Relaxed structures: NiTe2

Films of NiTe2 with (10-10) faces were cut to different thicknesses. Each has the bulk's composition, and bare surfaces. The in-plane lattice was held at the bulk's, and all atoms relaxed.

The (10-10) surface of NiTe2 (P-3m1), 6.7 Å film, relaxed in PBEsol (VASP):
6
Lattice="3.8279 0 0 0 5.1509 0 0 0 18.5436" pbc="T T F"
Te 0 1.23 6.671
Ni 1.914 0.058 7.772
Te 0 3.781 8.467
Te 1.914 1.37 10.077
Ni 0 5.093 10.771
Te 1.914 3.921 11.872

The (10-10) surface of NiTe2 (P-3m1), 13.3 Å film, relaxed in PBEsol (VASP):
12
Lattice="3.8279 0 0 0 5.1509 0 0 0 25.196" pbc="T T F"
Te 0 1.359 6.68
Ni 1.914 0.172 7.735
Te 0 3.902 8.53
Te 1.914 1.365 9.955
Ni 0 0.065 10.948
Te 1.914 3.88 11.934
Te 0 1.271 13.262
Ni 1.914 5.086 14.248
Te 0 3.786 15.241
Te 1.914 1.249 16.666
Ni 0 4.979 17.461
Te 1.914 3.791 18.516

The (10-10) surface of NiTe2 (P-3m1), 16.6 Å film, relaxed in PBEsol (VASP):
15
Lattice="3.8279 0 0 0 5.1509 0 0 0 28.5222" pbc="T T F"
Te 0 1.347 6.667
Ni 1.914 0.173 7.746
Te 0 3.905 8.55
Te 1.914 1.372 9.958
Ni 0 0.078 10.95
Te 1.914 3.908 11.974
Te 0 1.324 13.22
Ni 1.914 0 14.261
Te 0 3.827 15.302
Te 1.914 1.243 16.548
Ni 0 5.073 17.573
Te 1.914 3.779 18.564
Te 0 1.246 19.972
Ni 1.914 4.978 20.776
Te 0 3.804 21.855
